Relaxed structures: CsK2InCl6

In CsK2InCl6, one K atom in 6 (site 2 of 2) was replaced by Na, Sr or Ba. All runs used one cell of 30 atoms, in which the atoms and the lattice relaxed.

CsK2InCl6 (R3), relaxed in r2SCAN+D3(BJ):
{"group": "R3", "cell": {"a": 7.676, "c": 19.842}, "sites": [["Cl", "9b", 0.0162, 0.2839, 0.5534], ["Cl", "9b", 0.0183, 0.7481, 0.4045], ["Cs", "3a", 0, 0, 0.9995], ["In", "3a", 0, 0, 0.4834], ["K", "3a", 0, 0, 0.2795], ["K", "3a", 0, 0, 0.7981]]}

Na substituting for K (site 2 of 2) in CsK2InCl6 (R3), 1 in 6, relaxed in HSE06:
30
Lattice="-3.8596 6.685 0 -3.8596 -6.685 0 0 0 20.0425" pbc="T T T"
Cs 0 0 0.266
Cl -2.656 -3.816 1.486
Cl -5.836 -2.477 1.486
Cl -3.087 -0.392 1.486
K -3.86 2.228 2.75
In -3.86 -2.228 3.077
Cl -4.813 -4.161 4.438
Cl -1.709 -2.087 4.438
Cl -5.057 -0.437 4.438
Na 0 0 5.778
Cs -3.86 2.228 6.59
Cl -2.971 -4.921 7.955
Cl -6.635 -1.652 7.955
Cl -1.972 -0.113 7.955
K -3.86 -2.228 9.106
In 0 0 9.572
Cl -4.848 -4.798 10.937
Cl -1.141 -1.799 10.937
Cl -5.591 -0.088 10.937
K -3.86 2.228 12.341
Cs -3.86 -2.228 13.269
Cl -2.829 0.501 14.859
Cl -5.871 2.2 14.859
Cl -2.879 3.984 14.859
K 0 0 16.02
In -3.86 2.228 16.445
Cl -5.067 0.482 17.817
Cl -1.744 2.055 17.817
Cl -4.768 4.147 17.817
K -3.86 -2.228 18.971

Na substituting for K (site 2 of 2) in CsK2InCl6 (R3), 1 in 6, relaxed in PBEsol:
30
Lattice="-3.8076 6.5949 0 -3.8076 -6.5949 0 0 0 19.6968" pbc="T T T"
Cs 0 0 0.215
Cl -2.62 -3.787 1.439
Cl -5.777 -2.432 1.439
Cl -3.025 -0.375 1.439
K -3.808 2.198 2.716
In -3.808 -2.198 3.027
Cl -4.789 -4.11 4.386
Cl -1.661 -2.093 4.386
Cl -4.972 -0.392 4.386
Na 0 0 5.657
Cs -3.808 2.198 6.479
Cl -2.934 -4.834 7.801
Cl -6.527 -1.638 7.801
Cl -1.962 -0.124 7.801
K -3.808 -2.198 8.977
In 0 0 9.413
Cl -4.777 -4.706 10.78
Cl -1.151 -1.784 10.78
Cl -5.495 -0.105 10.78
K -3.808 2.198 12.119
Cs -3.808 -2.198 13.027
Cl -2.781 0.482 14.578
Cl -5.807 2.168 14.578
Cl -2.834 3.946 14.578
K 0 0 15.731
In -3.808 2.198 16.162
Cl -5.027 0.467 17.532
Cl -1.699 2.008 17.532
Cl -4.697 4.12 17.532
K -3.808 -2.198 18.648

Na substituting for K (site 2 of 2) in CsK2InCl6 (R3), 1 in 6, relaxed in r2SCAN:
30
Lattice="-3.8199 6.6162 0 -3.8199 -6.6162 0 0 0 19.8133" pbc="T T T"
Cs 0 0 0.501
Cl -2.476 -3.673 1.352
Cl -5.762 -2.635 1.352
Cl -3.221 -0.308 1.352
K -3.82 2.205 2.836
In -3.82 -2.205 2.928
Cl -4.697 -4.175 4.322
Cl -1.675 -1.98 4.322
Cl -5.087 -0.461 4.322
Na 0 0 5.633
Cs -3.82 2.205 6.542
Cl -3.03 -4.807 7.786
Cl -6.468 -1.588 7.786
Cl -1.961 -0.221 7.786
K -3.82 -2.205 9.096
In 0 0 9.399
Cl -5.515 0.001 10.785
Cl -1.064 1.84 10.785
Cl -4.881 4.775 10.785
K -3.82 2.205 12.315
Cs -3.82 -2.205 13.028
Cl -2.86 0.429 14.769
Cl -5.838 2.263 14.769
Cl -2.761 3.925 14.769
K 0 0 15.892
In -3.82 2.205 16.364
Cl -5.106 0.519 17.724
Cl -1.716 1.935 17.724
Cl -4.638 4.162 17.724
K -3.82 -2.205 18.636

Na substituting for K (site 2 of 2) in CsK2InCl6 (R3), 1 in 6, relaxed in r2SCAN+D3(BJ):
30
Lattice="-3.7653 6.5217 0 -3.7653 -6.5217 0 0 0 19.5618" pbc="T T T"
Cs 0 0 0.762
Cl -2.334 -3.549 1.208
Cl -5.671 -2.726 1.208
Cl -3.29 -0.247 1.208
In -3.765 -2.174 2.76
K -3.765 2.174 2.836
Cl -4.584 -4.159 4.184
Cl -1.637 -1.89 4.184
Cl -5.075 -0.472 4.184
Na 0 0 5.492
Cs -3.765 2.174 6.492
Cl -3.074 -4.68 7.617
Cl -6.281 -1.519 7.617
Cl -1.941 -0.323 7.617
K -3.765 -2.174 9.06
In 0 0 9.224
Cl -5.42 0.106 10.625
Cl -1.147 1.775 10.625
Cl -4.729 4.641 10.625
K -3.765 2.174 12.302
Cs -3.765 -2.174 12.774
Cl -2.93 0.327 14.698
Cl -5.783 2.374 14.698
Cl -2.583 3.821 14.698
K 0 0 15.692
In -3.765 2.174 16.303
Cl -5.15 0.565 17.62
Cl -1.679 1.779 17.62
Cl -4.466 4.178 17.62
K -3.765 -2.174 18.229

Sr substituting for K (site 2 of 2) in CsK2InCl6 (R3), 1 in 6, spin-polarized, relaxed in HSE06:
30
Lattice="-3.9152 6.7813 0 -3.9152 -6.7813 0 0 0 20.2091" pbc="T T T"
Cs 0 0 0.264
Cl -2.638 -3.89 1.361
Cl -5.965 -2.552 1.361
Cl -3.143 -0.339 1.361
K -3.915 2.26 2.763
In -3.915 -2.26 2.922
Cl -5.184 -4.577 4.589
Cl -1.275 -2.201 4.589
Cl -5.287 -0.003 4.589
Sr 0 0 5.792
Cs -3.915 2.26 6.778
Cl -3.047 -5.007 8.132
Cl -6.728 -1.639 8.132
Cl -1.971 -0.135 8.132
K -3.915 -2.26 9.298
In 0 0 9.8
Cl -4.894 -4.867 11.092
Cl -1.168 -1.805 11.092
Cl -5.683 -0.109 11.092
K -3.915 2.26 12.429
Cs -3.915 -2.26 13.645
Cl -2.777 0.6 14.873
Cl -5.922 2.105 14.873
Cl -3.047 4.077 14.873
K 0 0 16.15
In -3.915 2.26 16.486
Cl -5.057 0.446 17.813
Cl -1.773 2.179 17.813
Cl -4.916 4.156 17.813
K -3.915 -2.26 19.131

Sr substituting for K (site 2 of 2) in CsK2InCl6 (R3), 1 in 6, spin-polarized, relaxed in PBEsol:
30
Lattice="-3.8615 6.6882 0 -3.8615 -6.6882 0 0 0 19.799" pbc="T T T"
Cs 0 0 0.142
Cl -2.646 -3.899 1.363
Cl -5.915 -2.447 1.363
Cl -3.023 -0.342 1.363
K -3.861 2.229 2.666
In -3.861 -2.229 2.961
Cl -5.117 -4.446 4.523
Cl -1.314 -2.209 4.523
Cl -5.153 -0.033 4.523
Sr 0 0 5.63
Cs -3.861 2.229 6.666
Cl -3.02 -4.917 7.919
Cl -6.609 -1.614 7.919
Cl -1.955 -0.157 7.919
K -3.861 -2.229 9.106
In 0 0 9.586
Cl -4.831 -4.772 10.875
Cl -1.175 -1.798 10.875
Cl -5.578 -0.119 10.875
K -3.861 2.229 12.167
Cs -3.861 -2.229 13.332
Cl -2.728 0.58 14.547
Cl -5.857 2.073 14.547
Cl -2.999 4.036 14.547
K 0 0 15.817
In -3.861 2.229 16.161
Cl -5.014 0.427 17.484
Cl -1.724 2.133 17.484
Cl -4.846 4.129 17.484
K -3.861 -2.229 18.81

Sr substituting for K (site 2 of 2) in CsK2InCl6 (R3), 1 in 6, spin-polarized, relaxed in r2SCAN:
30
Lattice="-3.9004 6.7558 0 -3.9004 -6.7558 0 0 0 19.9152" pbc="T T T"
Cs 0 0 0.263
Cl -2.6 -3.856 1.306
Cl -5.94 -2.576 1.306
Cl -3.162 -0.323 1.306
K -3.9 2.252 2.706
In -3.9 -2.252 2.876
Cl -5.259 0.008 4.492
Cl -1.278 2.197 4.492
Cl -5.164 4.55 4.492
Sr 0 0 5.689
Cs -3.9 2.252 6.702
Cl -3.061 -4.962 8.007
Cl -6.667 -1.624 8.007
Cl -1.973 -0.17 8.007
K -3.9 -2.252 9.227
In 0 0 9.669
Cl -4.884 -4.842 10.969
Cl -1.166 -1.808 10.969
Cl -5.652 -0.106 10.969
K -3.9 2.252 12.23
Cs -3.9 -2.252 13.465
Cl -2.724 0.616 14.634
Cl -5.905 2.051 14.634
Cl -3.072 4.088 14.634
K 0 0 15.96
In -3.9 2.252 16.246
Cl -5.04 0.437 17.583
Cl -1.758 2.173 17.583
Cl -4.903 4.147 17.583
K -3.9 -2.252 18.833

Sr substituting for K (site 2 of 2) in CsK2InCl6 (R3), 1 in 6, spin-polarized, relaxed in r2SCAN+D3(BJ):
30
Lattice="-3.8774 6.7158 0 -3.8774 -6.7158 0 0 0 19.5973" pbc="T T T"
Cs 0 0 0.317
Cl -2.544 -3.809 1.224
Cl -5.904 -2.608 1.224
Cl -3.184 -0.299 1.224
K -3.877 2.239 2.645
In -3.877 -2.239 2.795
Cl -5.137 -4.524 4.396
Cl -1.268 -2.186 4.396
Cl -5.227 -0.005 4.396
Sr 0 0 5.597
Cs -3.877 2.239 6.588
Cl -3.036 -4.924 7.891
Cl -6.624 -1.625 7.891
Cl -1.973 -0.167 7.891
K -3.877 -2.239 9.111
In 0 0 9.552
Cl -4.841 -4.797 10.844
Cl -1.18 -1.794 10.844
Cl -5.611 -0.125 10.844
K -3.877 2.239 12.003
Cs -3.877 -2.239 13.302
Cl -2.678 0.625 14.379
Cl -5.874 2.007 14.379
Cl -3.08 4.084 14.379
K 0 0 15.731
In -3.877 2.239 15.991
Cl -5.021 0.435 17.33
Cl -1.743 2.15 17.33
Cl -4.868 4.131 17.33
K -3.877 -2.239 18.466

Ba substituting for K (site 2 of 2) in CsK2InCl6 (R3), 1 in 6, spin-polarized, relaxed in HSE06:
30
Lattice="-3.923 6.7949 0 -3.923 -6.7949 0 0 0 20.3789" pbc="T T T"
Cl -2.75 -4 1.39
Cl -6.012 -2.413 1.39
Cl -3.007 -0.382 1.39
K -3.923 2.265 2.685
In -3.923 -2.265 2.96
Cl -5.297 -4.398 4.635
Cl -1.389 -2.388 4.635
Cl -5.084 -0.009 4.635
Ba 0 0 5.726
Cs -3.923 2.265 6.922
Cl -3.051 -5.006 8.283
Cl -6.733 -1.649 8.283
Cl -1.985 -0.139 8.283
K -3.923 -2.265 9.452
In 0 0 9.927
Cl -4.902 -4.884 11.235
Cl -1.166 -1.803 11.235
Cl -5.701 -0.108 11.235
K -3.923 2.265 12.529
Cs -3.923 -2.265 13.761
Cl -2.783 0.606 14.986
Cl -5.93 2.107 14.986
Cl -3.057 4.082 14.986
K 0 0 16.216
In -3.923 2.265 16.595
Cl -5.05 0.437 17.923
Cl -1.777 2.203 17.923
Cl -4.942 4.155 17.923
K -3.923 -2.265 19.343
Cs 0 0 20.377

Ba substituting for K (site 2 of 2) in CsK2InCl6 (R3), 1 in 6, spin-polarized, relaxed in PBEsol:
30
Lattice="-3.869 6.7014 0 -3.869 -6.7014 0 0 0 19.9215" pbc="T T T"
Cl -2.772 -4.022 1.422
Cl -5.966 -2.29 1.422
Cl -2.869 -0.389 1.422
K -3.869 2.234 2.593
In -3.869 -2.234 3.02
Cl -5.253 -4.261 4.583
Cl -1.421 -2.418 4.583
Cl -4.933 -0.022 4.583
Ba 0 0 5.504
Cs -3.869 2.234 6.84
Cl -3.055 -4.909 8.008
Cl -6.593 -1.601 8.008
Cl -1.959 -0.191 8.008
K -3.869 -2.234 9.221
In 0 0 9.657
Cl -4.843 -4.793 10.968
Cl -1.165 -1.798 10.968
Cl -5.599 -0.11 10.968
K -3.869 2.234 12.231
Cs -3.869 -2.234 13.414
Cl -2.732 0.586 14.618
Cl -5.865 2.073 14.618
Cl -3.011 4.043 14.618
K 0 0 15.851
In -3.869 2.234 16.227
Cl -4.996 0.411 17.549
Cl -1.727 2.169 17.549
Cl -4.884 4.121 17.549
K -3.869 -2.234 19.009
Cs 0 0 19.837

Ba substituting for K (site 2 of 2) in CsK2InCl6 (R3), 1 in 6, spin-polarized, relaxed in r2SCAN:
30
Lattice="-3.9037 6.7615 0 -3.9037 -6.7615 0 0 0 20.0601" pbc="T T T"
Cl -2.794 -4.043 1.428
Cl -6.008 -2.321 1.428
Cl -2.909 -0.398 1.428
K -3.904 2.254 2.624
In -3.904 -2.254 3.016
Cl -4.973 0.009 4.601
Cl -1.425 2.45 4.601
Cl -5.313 4.303 4.601
Ba 0 0 5.527
Cs -3.904 2.254 6.952
Cl -3.121 -4.938 8.086
Cl -6.619 -1.59 8.086
Cl -1.971 -0.234 8.086
K -3.904 -2.254 9.359
In 0 0 9.729
Cl -4.9 -4.863 11.06
Cl -1.146 -1.812 11.06
Cl -5.665 -0.087 11.06
K -3.904 2.254 12.282
Cs -3.904 -2.254 13.579
Cl -2.703 0.638 14.697
Cl -5.904 2.022 14.697
Cl -3.104 4.102 14.697
K 0 0 15.994
In -3.904 2.254 16.3
Cl -4.982 0.395 17.64
Cl -1.755 2.25 17.64
Cl -4.974 4.117 17.64
K -3.904 -2.254 19.125
Cs 0 0 19.95
